Relaxed structures: YRh7

In YRh7, one Rh atom in 28 (next to 12 Rh) was replaced by Cu, Ru or Pd. All runs used one cell of 32 atoms, in which the atoms and the lattice relaxed.

YRh7 (Fm-3m), relaxed in SOGGA (VASP):
{"group": "Fm-3m", "cell": {"a": 7.712}, "sites": [["Rh", "4b", 0, 0, 0.5], ["Rh", "24d", 0, 0.25, 0.25], ["Y", "4a", 0, 0, 0]]}

YRh7 (Fm-3m), relaxed in revTPSS (VASP):
{"group": "Fm-3m", "cell": {"a": 7.752}, "sites": [["Rh", "4b", 0, 0, 0.5], ["Rh", "24d", 0, 0.25, 0.25], ["Y", "4a", 0, 0, 0]]}

Cu substituting for Rh (next to 12 Rh) in YRh7 (Fm-3m), 1 in 28, relaxed in r2SCAN (VASP):
{"group": "Pm-3m", "cell": {"a": 7.798}, "sites": [["Cu", "1b", 0.5, 0.5, 0.5], ["Rh", "3d", 0, 0, 0.5], ["Rh", "12i", 0, 0.2499, 0.2499], ["Rh", "12j", 0.2488, 0.2488, 0.5], ["Y", "1a", 0, 0, 0], ["Y", "3c", 0, 0.5, 0.5]]}

Cu substituting for Rh (next to 12 Rh) in YRh7 (Fm-3m), 1 in 28, relaxed in PBEsol (Quantum ESPRESSO):
{"group": "Pm-3m", "cell": {"a": 7.74}, "sites": [["Cu", "1b", 0.5, 0.5, 0.5], ["Rh", "3d", 0, 0, 0.5], ["Rh", "12i", 0, 0.2498, 0.2498], ["Rh", "12j", 0.2489, 0.2489, 0.5], ["Y", "1a", 0, 0, 0], ["Y", "3c", 0, 0.5, 0.5]]}

Cu substituting for Rh (next to 12 Rh) in YRh7 (Fm-3m), 1 in 28, relaxed in SOGGA (VASP):
{"group": "Pm-3m", "cell": {"a": 7.709}, "sites": [["Cu", "1b", 0.5, 0.5, 0.5], ["Rh", "3d", 0, 0, 0.5], ["Rh", "12i", 0, 0.2498, 0.2498], ["Rh", "12j", 0.2488, 0.2488, 0.5], ["Y", "1a", 0, 0, 0], ["Y", "3c", 0, 0.5, 0.5]]}

Ru substituting for Rh (next to 12 Rh) in YRh7 (Fm-3m), 1 in 28, relaxed in r2SCAN (VASP):
{"group": "Pm-3m", "cell": {"a": 7.798}, "sites": [["Rh", "3d", 0, 0, 0.5], ["Rh", "12i", 0, 0.2501, 0.2501], ["Rh", "12j", 0.2512, 0.2512, 0.5], ["Ru", "1b", 0.5, 0.5, 0.5], ["Y", "1a", 0, 0, 0], ["Y", "3c", 0, 0.5, 0.5]]}

Ru substituting for Rh (next to 12 Rh) in YRh7 (Fm-3m), 1 in 28, relaxed in PBEsol (Quantum ESPRESSO):
{"group": "Pm-3m", "cell": {"a": 7.741}, "sites": [["Rh", "3d", 0, 0, 0.5], ["Rh", "12i", 0, 0.2501, 0.2501], ["Rh", "12j", 0.2512, 0.2512, 0.5], ["Ru", "1b", 0.5, 0.5, 0.5], ["Y", "1a", 0, 0, 0], ["Y", "3c", 0, 0.5, 0.5]]}

Ru substituting for Rh (next to 12 Rh) in YRh7 (Fm-3m), 1 in 28, relaxed in SOGGA (VASP):
{"group": "Pm-3m", "cell": {"a": 7.71}, "sites": [["Rh", "3d", 0, 0, 0.5], ["Rh", "12i", 0, 0.2501, 0.2501], ["Rh", "12j", 0.2511, 0.2511, 0.5], ["Ru", "1b", 0.5, 0.5, 0.5], ["Y", "1a", 0, 0, 0], ["Y", "3c", 0, 0.5, 0.5]]}

Pd substituting for Rh (next to 12 Rh) in YRh7 (Fm-3m), 1 in 28, relaxed in r2SCAN (VASP):
{"group": "Pm-3m", "cell": {"a": 7.809}, "sites": [["Pd", "1b", 0.5, 0.5, 0.5], ["Rh", "3d", 0, 0, 0.5], ["Rh", "12i", 0, 0.2498, 0.2498], ["Rh", "12j", 0.2477, 0.2477, 0.5], ["Y", "1a", 0, 0, 0], ["Y", "3c", 0, 0.5, 0.5]]}

Pd substituting for Rh (next to 12 Rh) in YRh7 (Fm-3m), 1 in 28, relaxed in PBEsol (Quantum ESPRESSO):
{"group": "Pm-3m", "cell": {"a": 7.752}, "sites": [["Pd", "1b", 0.5, 0.5, 0.5], ["Rh", "3d", 0, 0, 0.5], ["Rh", "12i", 0, 0.2498, 0.2498], ["Rh", "12j", 0.2479, 0.2479, 0.5], ["Y", "1a", 0, 0, 0], ["Y", "3c", 0, 0.5, 0.5]]}

Pd substituting for Rh (next to 12 Rh) in YRh7 (Fm-3m), 1 in 28, relaxed in SOGGA (VASP):
{"group": "Pm-3m", "cell": {"a": 7.72}, "sites": [["Pd", "1b", 0.5, 0.5, 0.5], ["Rh", "3d", 0, 0, 0.5], ["Rh", "12i", 0, 0.2498, 0.2498], ["Rh", "12j", 0.248, 0.248, 0.5], ["Y", "1a", 0, 0, 0], ["Y", "3c", 0, 0.5, 0.5]]}

Pd substituting for Rh (next to 12 Rh) in YRh7 (Fm-3m), 1 in 28, relaxed in revTPSS (VASP):
{"group": "Pm-3m", "cell": {"a": 7.76}, "sites": [["Pd", "1b", 0.5, 0.5, 0.5], ["Rh", "3d", 0, 0, 0.5], ["Rh", "12i", 0, 0.2498, 0.2498], ["Rh", "12j", 0.2479, 0.2479, 0.5], ["Y", "1a", 0, 0, 0], ["Y", "3c", 0, 0.5, 0.5]]}
